Relaxed structures from a DFT study of Se on O's site in HfO2 (Pca21)

They can include metastable forms and reference structures, such as a clean host or a free molecule. Learned potentials proposed many of the starting structures, and made any amorphous part.

A periodic cell (Hf32O63Se, charge -1, net moment 1 μB), relaxed in HSE06:
96
Lattice="10.4923 0 0 5.2462 -10.0601 0 5.2462 0 -10.1175" pbc="T T T"
Hf 18.554 -6.241 -10.112
Hf 8.056 -1.153 -10.073
O 6.412 -0.507 -9.115
O 19.653 -9.83 -8.939
O 17.14 -5.221 -8.872
O 14.51 -4.782 -8.884
O 9.231 -4.735 -8.867
O 11.865 -0.21 -8.874
O 14.531 -9.854 -8.802
O 11.896 -5.236 -8.841
O 14.01 -7.168 -8.5
O 16.495 -7.881 -8.319
O 11.222 -2.898 -8.302
O 8.577 -2.145 -8.27
O 13.831 -2.14 -8.301
O 8.557 -7.092 -8.238
O 5.911 -2.934 -8.22
Se 11.181 -8.167 -7.95
Hf 15.624 -6.119 -7.657
Hf 18.213 -8.88 -7.629
Hf 12.993 -3.853 -7.59
Hf 7.663 -3.818 -7.584
Hf 10.364 -1.198 -7.605
Hf 5.128 -1.1 -7.627
Hf 10.25 -5.931 -7.516
Hf 13.508 -8.508 -7.106
O 9.143 -9.87 -6.352
O 11.823 -0.226 -6.374
O 6.487 -5.265 -6.311
O 11.719 -5.162 -6.282
O 9.065 -4.78 -6.286
O 14.41 -4.838 -6.338
O 6.623 -0.312 -6.322
O 14.552 -9.985 -6.23
O 14.999 -7.378 -5.961
O 7.219 -7.92 -5.762
O 12.467 -2.877 -5.758
O 4.6 -2.165 -5.76
O 9.833 -2.212 -5.774
O 7.209 -2.93 -5.721
O 9.852 -7.096 -5.614
O 12.58 -8.088 -5.288
Hf 10.707 -8.911 -5.11
Hf 5.441 -3.864 -5.053
Hf 8.054 -1.207 -5.065
Hf 13.36 -1.196 -5.093
Hf 16.029 -8.967 -5.046
Hf 8.062 -6.219 -5.03
Hf 13.307 -6.184 -5.043
Hf 10.694 -3.839 -4.999
O 11.938 -0.226 -3.855
O 9.297 -9.867 -3.818
O 14.534 -9.879 -3.797
O 6.659 -5.241 -3.783
O 11.923 -5.233 -3.768
O 14.549 -4.858 -3.799
O 9.284 -4.828 -3.782
O 6.635 -0.263 -3.786
O 5.97 -7.915 -3.274
O 8.582 -2.203 -3.251
O 11.137 -7.955 -3.167
O 8.546 -7.166 -3.202
O 13.86 -7.178 -3.185
O 5.951 -2.893 -3.214
O 11.229 -2.884 -3.215
O 3.347 -2.18 -3.242
Hf 7.743 -8.907 -2.559
Hf 12.917 -8.878 -2.601
Hf 10.309 -1.205 -2.571
Hf 5.093 -6.235 -2.51
Hf 10.341 -6.214 -2.541
Hf 7.706 -3.882 -2.531
Hf 12.981 -3.867 -2.496
Hf 5.091 -1.18 -2.531
O 1.259 -0.22 -1.416
O 9.102 -9.87 -1.257
O 14.32 -9.906 -1.332
O 6.477 -5.234 -1.261
O 11.722 -5.221 -1.258
O 3.869 -4.866 -1.258
O 9.102 -4.843 -1.272
O 6.47 -0.193 -1.267
O 7.145 -7.921 -0.767
O 9.804 -7.202 -0.767
O 12.434 -7.911 -0.713
O 4.556 -7.232 -0.696
O 1.955 -2.873 -0.685
O 7.183 -2.885 -0.713
O 4.569 -2.178 -0.709
O 9.791 -2.165 -0.747
Hf 5.405 -9.037 -0.184
Hf 10.654 -8.883 0
Hf 8.052 -6.23 -0.047
Hf 5.445 -3.856 -0.018
Hf 10.676 -3.83 -0.012
Hf 8.024 -1.168 -0.012

A periodic cell (Hf32O63Se, charge -2), relaxed in HSE06:
96
Lattice="10.4923 0 0 5.2462 -10.0601 0 5.2462 0 -10.1175" pbc="T T T"
Hf 15.928 -8.885 -10.078
Hf 13.271 -6.233 -10.113
Hf 18.51 -6.18 -10.111
Hf 13.166 -1.295 -9.98
O 17.26 -10.056 -8.871
O 19.776 -9.963 -8.936
O 17.076 -5.191 -8.872
O 11.825 -5.126 -8.87
O 14.47 -4.872 -8.882
O 9.186 -4.623 -8.92
O 6.723 -0.223 -8.899
O 14.626 -9.975 -8.844
O 11.502 -2.483 -8.801
O 16.429 -7.848 -8.271
O 13.827 -7.261 -8.322
O 5.933 -2.839 -8.309
O 8.45 -6.975 -8.242
O 13.872 -2.185 -8.209
O 8.597 -2.149 -8.219
Se 10.957 -7.967 -7.959
Hf 13.185 -9.043 -7.569
Hf 18.242 -8.788 -7.601
Hf 15.536 -6.163 -7.594
Hf 7.606 -3.819 -7.596
Hf 5.107 -1.119 -7.595
Hf 10.244 -5.694 -7.491
Hf 12.79 -3.812 -7.508
Hf 10.396 -1.413 -7.454
O 11.777 -0.201 -6.355
O 14.456 -9.925 -6.28
O 9.124 -9.829 -6.343
O 6.434 -5.214 -6.339
O 14.333 -4.814 -6.334
O 6.583 -0.275 -6.333
O 11.836 -5.373 -6.219
O 8.961 -4.756 -6.231
O 15.073 -7.2 -5.77
O 7.15 -2.872 -5.754
O 4.576 -2.111 -5.755
O 7.188 -7.917 -5.743
O 12.447 -2.824 -5.711
O 12.584 -8.034 -5.591
O 9.8 -2.11 -5.598
O 9.802 -7.047 -5.543
Hf 15.935 -8.925 -5.064
Hf 10.721 -8.811 -5.136
Hf 10.702 -3.862 -5.096
Hf 5.38 -3.845 -5.077
Hf 13.326 -1.112 -5.072
Hf 8.01 -6.218 -5.014
Hf 13.323 -6.232 -5.026
Hf 8.023 -1.175 -5.026
O 14.502 -9.859 -3.783
O 9.278 -9.821 -3.819
O 6.599 -5.239 -3.809
O 11.909 -5.214 -3.76
O 9.267 -4.827 -3.786
O 14.512 -4.845 -3.795
O 6.622 -0.195 -3.788
O 11.894 -0.189 -3.821
O 5.921 -2.871 -3.275
O 3.314 -2.144 -3.259
O 5.927 -7.925 -3.228
O 11.169 -7.9 -3.224
O 8.504 -7.157 -3.156
O 13.808 -7.198 -3.183
O 11.197 -2.863 -3.206
O 8.537 -2.177 -3.239
Hf 7.697 -3.896 -2.596
Hf 5.071 -1.154 -2.566
Hf 7.699 -8.9 -2.531
Hf 12.91 -8.901 -2.522
Hf 5.051 -6.229 -2.525
Hf 10.311 -6.198 -2.544
Hf 12.934 -3.837 -2.521
Hf 10.261 -1.216 -2.537
O 9.065 -9.869 -1.261
O 14.269 -9.918 -1.287
O 6.468 -5.272 -1.282
O 11.684 -5.214 -1.264
O 3.845 -4.865 -1.288
O 9.062 -4.856 -1.274
O 1.223 -0.269 -1.323
O 6.407 -0.193 -1.249
O 7.173 -2.89 -0.904
O 4.504 -2.2 -0.811
O 7.128 -7.936 -0.714
O 12.397 -7.865 -0.714
O 4.508 -7.235 -0.716
O 9.768 -7.196 -0.703
O 1.919 -2.89 -0.677
O 9.756 -2.177 -0.697
Hf 5.349 -9.005 -0.165
Hf 5.461 -3.83 -0.114
Hf 10.609 -3.873 -0.007
Hf 2.828 -1.201 -0.006

A periodic cell (Hf32O63Se, charge -3, net moment 1 μB), relaxed in HSE06:
96
Lattice="10.4923 0 0 5.2462 -10.0601 0 5.2462 0 -10.1175" pbc="T T T"
Hf 18.53 -6.227 -10.108
Hf 15.912 -3.869 -10.113
Hf 13.245 -1.165 -10.1
Hf 15.794 -8.752 -10.004
Hf 8.056 -1.182 -10.044
O 6.402 -0.547 -9.109
O 19.675 -9.833 -8.917
O 14.231 -7.446 -8.919
O 11.867 -5.274 -8.889
O 17.127 -5.236 -8.909
O 9.225 -4.765 -8.876
O 14.433 -4.822 -8.89
O 14.565 -9.972 -8.806
O 11.879 -0.217 -8.846
O 11.219 -2.923 -8.308
O 8.573 -2.199 -8.255
O 13.819 -2.16 -8.287
O 16.518 -7.926 -8.207
O 8.588 -7.12 -8.241
O 5.885 -2.96 -8.216
Se 11.335 -8.186 -7.956
Hf 18.222 -8.899 -7.607
Hf 7.631 -3.876 -7.595
Hf 12.984 -3.921 -7.596
Hf 10.377 -1.218 -7.588
Hf 5.118 -1.122 -7.611
Hf 15.444 -6.19 -7.529
Hf 10.258 -5.978 -7.537
Hf 13.709 -8.326 -7.155
O 11.835 -0.246 -6.353
O 9.155 -9.865 -6.344
O 6.509 -5.276 -6.32
O 11.71 -5.141 -6.306
O 9.088 -4.774 -6.318
O 14.457 -4.676 -6.267
O 14.559 -9.938 -6.238
O 6.534 -0.39 -6.249
O 12.448 -2.857 -5.759
O 9.825 -2.178 -5.756
O 7.254 -7.953 -5.728
O 9.855 -7.089 -5.655
O 7.227 -2.931 -5.719
O 4.598 -2.147 -5.719
O 15.104 -7.269 -5.649
O 12.588 -8.017 -5.386
Hf 10.753 -8.902 -5.141
Hf 8.045 -6.21 -5.072
Hf 13.351 -6.146 -5.091
Hf 8.046 -1.168 -5.076
Hf 13.371 -1.194 -5.08
Hf 16.034 -8.973 -5.015
Hf 5.469 -3.851 -5.047
Hf 10.693 -3.818 -5.028
O 9.323 -9.852 -3.805
O 14.534 -9.872 -3.773
O 6.658 -5.234 -3.79
O 11.925 -5.196 -3.814
O 9.263 -4.799 -3.822
O 14.556 -4.837 -3.766
O 6.663 -0.223 -3.758
O 11.955 -0.223 -3.829
O 8.531 -7.156 -3.268
O 8.57 -2.187 -3.251
O 5.961 -7.938 -3.22
O 11.17 -7.921 -3.241
O 5.954 -2.857 -3.202
O 11.214 -2.875 -3.218
O 3.335 -2.165 -3.219
O 13.812 -7.158 -3.136
Hf 7.754 -8.891 -2.552
Hf 10.344 -6.194 -2.639
Hf 12.893 -8.862 -2.54
Hf 5.07 -6.253 -2.517
Hf 7.692 -3.863 -2.545
Hf 12.976 -3.867 -2.506
Hf 10.297 -1.208 -2.546
Hf 5.09 -1.144 -2.499
O 1.235 -0.213 -1.403
O 14.297 -9.913 -1.3
O 6.458 -5.218 -1.293
O 11.704 -5.224 -1.301
O 3.851 -4.87 -1.251
O 9.104 -4.83 -1.302
O 9.054 -9.88 -1.23
O 6.425 -0.161 -1.232
O 9.792 -7.223 -0.993
O 7.115 -7.897 -0.801
O 12.385 -7.898 -0.661
O 4.54 -7.242 -0.693
O 1.935 -2.893 -0.68
O 7.173 -2.878 -0.713
O 4.554 -2.203 -0.718
O 9.783 -2.181 -0.734
Hf 5.408 -9.033 -0.169
Hf 8.076 -6.226 -0.106
Hf 5.432 -3.875 -0.024

A periodic cell (Hf32O63Se, charge -4), relaxed in HSE06:
96
Lattice="10.4923 0 0 5.2462 -10.0601 0 5.2462 0 -10.1175" pbc="T T T"
Hf 15.911 -8.891 -10.109
Hf 13.289 -6.19 -10.099
Hf 18.497 -6.154 -10.107
Hf 13.172 -1.309 -9.993
O 19.777 -9.989 -8.969
O 14.62 -9.976 -8.855
O 14.466 -4.856 -8.869
O 9.175 -4.615 -8.899
O 6.74 -0.223 -8.87
O 12.005 -0.004 -8.922
O 17.067 -5.19 -8.847
O 11.802 -5.133 -8.845
O 11.47 -2.511 -8.789
O 16.42 -7.852 -8.322
O 13.799 -7.243 -8.318
O 8.445 -6.961 -8.264
O 5.926 -2.842 -8.297
O 8.581 -2.166 -8.182
O 13.849 -2.193 -8.202
Se 10.928 -7.992 -7.97
Hf 18.284 -8.802 -7.702
Hf 13.167 -9.026 -7.573
Hf 15.531 -6.171 -7.608
Hf 5.104 -1.119 -7.609
Hf 7.59 -3.84 -7.547
Hf 12.765 -3.816 -7.489
Hf 10.189 -5.688 -7.438
Hf 10.37 -1.463 -7.438
O 9.112 -9.846 -6.381
O 11.78 -0.239 -6.389
O 14.441 -9.954 -6.315
O 6.364 -5.214 -6.309
O 14.296 -4.823 -6.326
O 6.561 -0.267 -6.328
O 11.805 -5.383 -6.188
O 8.889 -4.806 -6.172
O 17.701 -7.938 -5.941
O 15.017 -7.247 -5.869
O 7.135 -2.848 -5.753
O 4.557 -2.119 -5.762
O 12.431 -2.831 -5.694
O 12.57 -8.029 -5.588
O 9.789 -2.119 -5.573
O 9.751 -7.069 -5.492
Hf 15.97 -8.917 -5.179
Hf 10.699 -8.812 -5.137
Hf 10.683 -3.871 -5.053
Hf 13.33 -1.105 -5.08
Hf 13.337 -6.228 -5.019
Hf 5.372 -3.846 -5.023
Hf 8.016 -1.158 -5.029
Hf 7.9 -6.352 -4.88
O 9.282 -9.849 -3.876
O 14.502 -9.801 -3.833
O 6.68 -5.075 -3.805
O 14.549 -4.9 -3.784
O 6.627 -0.182 -3.795
O 11.839 -0.149 -3.83
O 6.222 -7.557 -3.747
O 11.939 -5.211 -3.743
O 9.306 -4.843 -3.749
O 5.931 -2.803 -3.262
O 3.31 -2.154 -3.276
O 11.191 -7.901 -3.22
O 13.855 -7.236 -3.184
O 11.206 -2.839 -3.179
O 8.563 -2.127 -3.239
O 8.541 -7.165 -3.043
Hf 7.745 -3.845 -2.591
Hf 5.042 -1.107 -2.579
Hf 12.925 -8.922 -2.528
Hf 10.325 -6.21 -2.52
Hf 12.95 -3.836 -2.509
Hf 10.296 -1.103 -2.542
Hf 7.479 -8.846 -2.443
Hf 5.09 -6.419 -2.429
O 14.212 -9.993 -1.28
O 9.064 -9.84 -1.282
O 6.496 -5.304 -1.274
O 11.696 -5.215 -1.256
O 3.87 -4.869 -1.292
O 9.085 -4.83 -1.258
O 6.399 -0.198 -1.274
O 1.331 -0.436 -1.245
O 7.169 -2.916 -0.877
O 4.511 -2.202 -0.817
O 12.41 -7.867 -0.73
O 9.803 -7.152 -0.654
O 9.767 -2.185 -0.686
O 7.184 -7.93 -0.603
O 4.482 -7.182 -0.604
O 1.965 -2.949 -0.63
Hf 5.384 -9.004 -0.25
Hf 5.449 -3.863 -0.127
Hf 10.624 -3.855 -0.005
Hf 2.852 -1.203 0

A periodic cell (Hf32O63Se, charge +4), relaxed in DD-RSH-CAM:
96
Lattice="10.4923 0 0 5.2462 -10.0601 0 5.2462 0 -10.1175" pbc="T T T"
Hf 8.014 -1.171 -10.082
O 11.928 -5.182 -8.962
O 9.054 -4.601 -9.048
O 19.772 -9.798 -8.863
O 17.114 -5.232 -8.86
O 14.53 -4.861 -8.866
O 11.89 -9.948 -8.849
O 14.61 -9.905 -8.827
O 11.895 -0.264 -8.836
O 16.547 -7.862 -8.356
O 13.762 -7.265 -8.373
O 5.918 -2.763 -8.384
O 13.796 -2.126 -8.317
O 11.049 -3.111 -8.202
O 8.493 -2.051 -8.209
O 8.943 -7.177 -8.018
Hf 10.307 -5.331 -7.72
Hf 15.555 -6.22 -7.599
Hf 7.538 -3.758 -7.603
Hf 13.043 -3.821 -7.574
Hf 10.361 -1.26 -7.559
Hf 5.06 -1.118 -7.556
Hf 13.204 -9.015 -7.537
Hf 18.119 -8.959 -7.548
Se 10.547 -7.714 -7.204
O 9.083 -9.897 -6.275
O 14.42 -9.945 -6.288
O 6.406 -5.204 -6.346
O 11.722 -5.104 -6.299
O 14.319 -4.881 -6.337
O 9.02 -4.728 -6.325
O 6.554 -0.267 -6.301
O 11.726 -0.169 -6.329
O 12.272 -7.859 -5.978
O 14.944 -7.302 -5.866
O 7.149 -7.857 -5.808
O 12.422 -2.817 -5.806
O 4.538 -2.185 -5.825
O 7.127 -2.887 -5.749
O 9.82 -2.179 -5.744
O 9.871 -7.29 -5.644
Hf 7.974 -6.169 -5.063
Hf 13.287 -6.207 -5.062
Hf 15.928 -8.896 -5.016
Hf 5.386 -3.85 -5.032
Hf 10.697 -3.808 -4.961
Hf 8.08 -1.251 -5.042
Hf 13.289 -1.203 -5.022
Hf 10.716 -9.12 -4.9
O 14.531 -9.902 -3.793
O 6.656 -5.24 -3.829
O 11.914 -5.235 -3.793
O 9.284 -4.886 -3.827
O 14.523 -4.904 -3.835
O 6.69 -0.257 -3.754
O 11.932 -0.183 -3.791
O 9.303 -9.942 -3.726
O 11.254 -7.931 -3.282
O 8.597 -7.235 -3.319
O 13.846 -7.244 -3.306
O 3.379 -2.224 -3.269
O 8.621 -2.227 -3.269
O 5.964 -7.918 -3.229
O 5.949 -2.914 -3.195
O 11.25 -2.862 -3.235
Hf 10.33 -6.243 -2.567
Hf 7.731 -3.892 -2.556
Hf 10.331 -1.201 -2.552
Hf 7.73 -8.888 -2.508
Hf 12.97 -8.888 -2.518
Hf 5.087 -6.233 -2.544
Hf 12.97 -3.865 -2.537
Hf 5.085 -1.227 -2.459
O 14.357 -9.889 -1.293
O 6.497 -5.23 -1.333
O 11.737 -5.24 -1.285
O 3.874 -4.867 -1.343
O 9.122 -4.858 -1.298
O 1.221 -0.235 -1.281
O 6.479 -0.179 -1.252
O 9.068 -9.891 -1.224
O 9.778 -7.245 -0.785
O 7.094 -7.886 -0.718
O 12.438 -7.887 -0.718
O 4.519 -7.188 -0.672
O 1.929 -2.871 -0.719
O 7.149 -2.839 -0.739
O 9.773 -2.171 -0.741
O 4.511 -2.148 -0.676
Hf 5.361 -8.969 -0.184
Hf 5.446 -3.831 -0.172
Hf 8.07 -6.228 -0.052
Hf 13.227 -6.131 -0.092
Hf 10.684 -8.901 -0.011
Hf 10.649 -3.858 -0.042
Hf 8.048 -1.174 -0.011

A periodic cell (Hf32O63Se, charge +3, net moment 1 μB), relaxed in DD-RSH-CAM:
96
Lattice="10.4923 0 0 5.2462 -10.0601 0 5.2462 0 -10.1175" pbc="T T T"
Hf 8.068 -1.179 -10.108
O 11.922 -9.992 -8.894
O 19.779 -9.843 -8.883
O 9.196 -4.812 -8.859
O 14.596 -9.902 -8.823
O 11.881 -5.249 -8.804
O 17.144 -5.243 -8.847
O 14.52 -4.849 -8.845
O 11.901 -0.242 -8.847
O 5.946 -2.812 -8.353
O 16.509 -7.862 -8.323
O 13.763 -7.249 -8.337
O 11.169 -2.949 -8.272
O 8.546 -2.123 -8.268
O 13.823 -2.131 -8.33
O 8.804 -7.317 -8.176
Se 10.372 -8.202 -8.127
Hf 15.557 -6.196 -7.572
Hf 7.623 -3.812 -7.598
Hf 12.999 -3.817 -7.562
Hf 10.34 -1.248 -7.56
Hf 13.161 -8.976 -7.493
Hf 18.034 -8.988 -7.494
Hf 5.082 -1.201 -7.525
Hf 10.318 -5.739 -7.408
O 9.054 -9.894 -6.307
O 14.382 -9.925 -6.279
O 6.452 -5.215 -6.329
O 14.333 -4.863 -6.316
O 9.052 -4.698 -6.279
O 6.51 -0.203 -6.331
O 11.672 -0.171 -6.314
O 11.751 -5.085 -6.236
O 12.399 -7.857 -5.864
O 7.147 -7.883 -5.752
O 15.007 -7.248 -5.825
O 7.125 -2.851 -5.798
O 12.412 -2.792 -5.794
O 4.539 -2.197 -5.814
O 9.823 -7.048 -5.718
O 9.798 -2.154 -5.729
Hf 10.68 -8.838 -5.079
Hf 15.896 -8.879 -4.986
Hf 8.043 -6.2 -5.027
Hf 13.296 -6.204 -5.027
Hf 5.421 -3.868 -5.034
Hf 8.023 -1.21 -5.027
Hf 13.308 -1.177 -5.016
Hf 10.69 -3.773 -4.94
O 9.32 -9.864 -3.793
O 14.513 -9.896 -3.796
O 6.658 -5.23 -3.782
O 11.933 -5.197 -3.758
O 14.542 -4.857 -3.786
O 9.287 -4.841 -3.773
O 6.654 -0.165 -3.808
O 11.922 -0.176 -3.822
O 11.232 -7.866 -3.296
O 8.59 -7.203 -3.264
O 13.86 -7.226 -3.295
O 5.984 -2.855 -3.256
O 3.374 -2.174 -3.255
O 8.595 -2.215 -3.261
O 5.947 -7.946 -3.166
O 11.257 -2.854 -3.209
Hf 7.782 -8.909 -2.566
Hf 12.938 -8.877 -2.551
Hf 10.312 -1.21 -2.571
Hf 5.092 -6.207 -2.524
Hf 10.335 -6.207 -2.532
Hf 7.707 -3.887 -2.518
Hf 12.993 -3.844 -2.505
Hf 5.106 -1.173 -2.526
O 1.3 -0.303 -1.352
O 14.336 -9.921 -1.327
O 11.735 -5.228 -1.26
O 3.858 -4.857 -1.266
O 9.101 -4.852 -1.257
O 6.485 -0.185 -1.268
O 9.114 -9.874 -1.249
O 6.469 -5.225 -1.245
O 7.144 -7.889 -0.771
O 4.483 -7.216 -0.769
O 12.413 -7.883 -0.731
O 9.78 -7.215 -0.732
O 1.944 -2.89 -0.677
O 7.146 -2.873 -0.712
O 4.539 -2.178 -0.709
O 9.779 -2.18 -0.744
Hf 5.439 -8.955 -0.383
Hf 13.245 -6.161 -0.069
Hf 10.678 -8.892 -0.006
Hf 8.049 -6.215 -0.003
Hf 5.417 -3.867 -0.01
Hf 10.659 -3.859 -0.015
Hf 8.021 -1.217 -0.039

A periodic cell (Hf32O63Se, charge +2), relaxed in DD-RSH-CAM:
96
Lattice="10.4923 0 0 5.2462 -10.0601 0 5.2462 0 -10.1175" pbc="T T T"
Hf 18.529 -6.205 -10.109
Hf 15.891 -3.888 -10.099
O 19.804 -9.833 -8.911
O 11.871 -5.125 -8.865
O 9.171 -4.647 -8.856
O 6.654 -0.246 -8.913
O 11.943 -0.158 -8.855
O 14.594 -9.892 -8.821
O 17.16 -5.203 -8.819
O 14.501 -5.05 -8.826
O 13.096 -7.442 -8.417
O 16.407 -7.843 -8.329
Se 11.286 -7.74 -8.262
O 8.676 -7.131 -8.281
O 5.893 -2.881 -8.294
O 11.194 -2.869 -8.298
O 13.828 -2.185 -8.343
O 8.543 -2.05 -8.204
Hf 18.202 -8.843 -7.596
Hf 12.971 -3.849 -7.558
Hf 7.621 -3.734 -7.569
Hf 5.057 -1.154 -7.619
Hf 13.099 -9.281 -7.457
Hf 15.696 -6.132 -7.496
Hf 10.417 -1.21 -7.539
Hf 10.13 -5.737 -7.448
O 9.131 -9.821 -6.371
O 6.45 -5.159 -6.284
O 11.697 -5.148 -6.286
O 14.328 -4.862 -6.309
O 6.506 -0.28 -6.323
O 11.774 -0.145 -6.345
O 14.448 -9.98 -6.225
O 8.98 -4.698 -6.21
O 14.996 -7.262 -5.896
O 7.153 -7.831 -5.827
O 12.417 -2.818 -5.792
O 4.529 -2.16 -5.822
O 12.492 -7.997 -5.693
O 9.791 -7.094 -5.725
O 7.13 -2.841 -5.736
O 9.835 -2.183 -5.718
Hf 10.691 -8.827 -5.079
Hf 13.326 -1.153 -5.072
Hf 15.939 -8.891 -5.047
Hf 8.039 -6.208 -4.979
Hf 13.291 -6.243 -5.041
Hf 5.39 -3.81 -5.005
Hf 8.061 -1.236 -4.971
Hf 10.707 -3.814 -4.943
O 9.305 -9.867 -3.823
O 14.547 -9.889 -3.777
O 6.661 -5.199 -3.774
O 11.946 -5.223 -3.758
O 14.543 -4.87 -3.779
O 6.663 -0.182 -3.795
O 11.921 -0.19 -3.836
O 9.313 -4.856 -3.739
O 5.984 -7.887 -3.31
O 13.857 -7.228 -3.295
O 3.364 -2.188 -3.272
O 11.2 -7.884 -3.249
O 8.587 -7.198 -3.226
O 11.257 -2.877 -3.2
O 5.975 -2.839 -3.235
O 8.613 -2.218 -3.242
Hf 7.735 -8.909 -2.564
Hf 12.941 -8.881 -2.555
Hf 10.335 -1.215 -2.556
Hf 5.08 -6.238 -2.534
Hf 10.342 -6.214 -2.492
Hf 7.705 -3.872 -2.518
Hf 12.995 -3.868 -2.492
Hf 5.09 -1.149 -2.535
O 1.263 -0.269 -1.353
O 9.092 -9.874 -1.264
O 14.307 -9.942 -1.326
O 6.464 -5.229 -1.269
O 6.468 -0.182 -1.269
O 11.708 -5.225 -1.234
O 3.865 -4.883 -1.245
O 9.08 -4.836 -1.241
O 7.082 -7.898 -0.849
O 4.473 -7.279 -0.812
O 12.388 -7.871 -0.73
O 9.714 -7.219 -0.681
O 1.932 -2.901 -0.664
O 7.155 -2.859 -0.732
O 4.539 -2.169 -0.726
O 9.801 -2.184 -0.718
Hf 5.366 -9.022 -0.268
Hf 7.958 -6.194 -0.092
Hf 10.676 -8.886 -0.008
Hf 5.43 -3.832 -0.021
Hf 2.816 -1.204 -0.013
Hf 8.031 -1.189 -0.009

A periodic cell (Hf32O63Se, charge +1, net moment 1 μB), relaxed in DD-RSH-CAM:
96
Lattice="10.4923 0 0 5.2462 -10.0601 0 5.2462 0 -10.1175" pbc="T T T"
Hf 13.258 -6.245 -10.103
Hf 18.51 -6.208 -10.114
O 19.769 -9.898 -8.944
O 9.166 -4.69 -8.875
O 6.695 -0.187 -8.914
O 11.92 -0.195 -8.861
O 14.592 -9.921 -8.841
O 11.865 -5.19 -8.83
O 17.105 -5.225 -8.85
O 14.494 -4.883 -8.84
O 16.444 -7.89 -8.313
O 13.737 -7.278 -8.3
O 11.18 -2.908 -8.289
O 5.911 -2.84 -8.334
O 13.821 -2.165 -8.323
O 8.573 -7.112 -8.233
O 8.556 -2.114 -8.239
Se 10.872 -7.955 -8.065
Hf 18.173 -8.879 -7.586
Hf 15.553 -6.209 -7.565
Hf 7.587 -3.786 -7.591
Hf 12.978 -3.833 -7.562
Hf 10.385 -1.222 -7.556
Hf 5.088 -1.135 -7.606
Hf 13.144 -9.069 -7.531
Hf 10.206 -5.717 -7.468
O 9.119 -9.846 -6.358
O 14.426 -9.926 -6.284
O 6.418 -5.201 -6.324
O 11.697 -5.115 -6.264
O 14.306 -4.865 -6.31
O 6.548 -0.252 -6.337
O 11.753 -0.162 -6.347
O 8.988 -4.695 -6.242
O 7.179 -7.884 -5.775
O 15.046 -7.219 -5.784
O 7.125 -2.855 -5.765
O 12.411 -2.809 -5.781
O 4.54 -2.17 -5.823
O 12.506 -7.957 -5.695
O 9.819 -2.155 -5.727
O 9.804 -7.047 -5.647
Hf 10.699 -8.824 -5.108
Hf 13.325 -1.154 -5.07
Hf 15.939 -8.892 -5.036
Hf 8.025 -6.207 -5.012
Hf 13.292 -6.223 -5.024
Hf 5.398 -3.847 -5.035
Hf 8.036 -1.206 -5.033
Hf 10.686 -3.797 -4.944
O 9.302 -9.855 -3.821
O 14.522 -9.886 -3.807
O 6.649 -5.214 -3.777
O 11.931 -5.209 -3.762
O 14.538 -4.861 -3.777
O 6.648 -0.182 -3.809
O 11.919 -0.191 -3.831
O 9.288 -4.839 -3.749
O 11.196 -7.889 -3.255
O 13.837 -7.21 -3.252
O 3.354 -2.178 -3.27
O 8.586 -2.212 -3.263
O 5.957 -7.925 -3.227
O 8.553 -7.188 -3.21
O 5.965 -2.858 -3.241
O 11.244 -2.869 -3.203
Hf 12.928 -8.883 -2.562
Hf 10.31 -1.207 -2.575
Hf 7.739 -8.91 -2.549
Hf 5.079 -6.228 -2.517
Hf 10.318 -6.216 -2.514
Hf 7.701 -3.884 -2.513
Hf 12.988 -3.865 -2.497
Hf 5.088 -1.163 -2.547
O 1.254 -0.276 -1.352
O 9.094 -9.887 -1.264
O 14.318 -9.926 -1.34
O 6.463 -5.245 -1.25
O 11.708 -5.232 -1.255
O 3.855 -4.882 -1.253
O 6.469 -0.19 -1.277
O 9.072 -4.87 -1.238
O 4.49 -7.26 -0.765
O 7.124 -7.93 -0.741
O 12.403 -7.897 -0.721
O 9.761 -7.22 -0.707
O 1.934 -2.903 -0.681
O 7.156 -2.879 -0.718
O 4.545 -2.186 -0.736
O 9.783 -2.187 -0.75
Hf 5.378 -9.009 -0.249
Hf 10.675 -8.898 -0.007
Hf 5.43 -3.854 -0.03
Hf 10.637 -3.883 -0.007
Hf 2.812 -1.21 -0.002
Hf 8.034 -1.193 -0.012
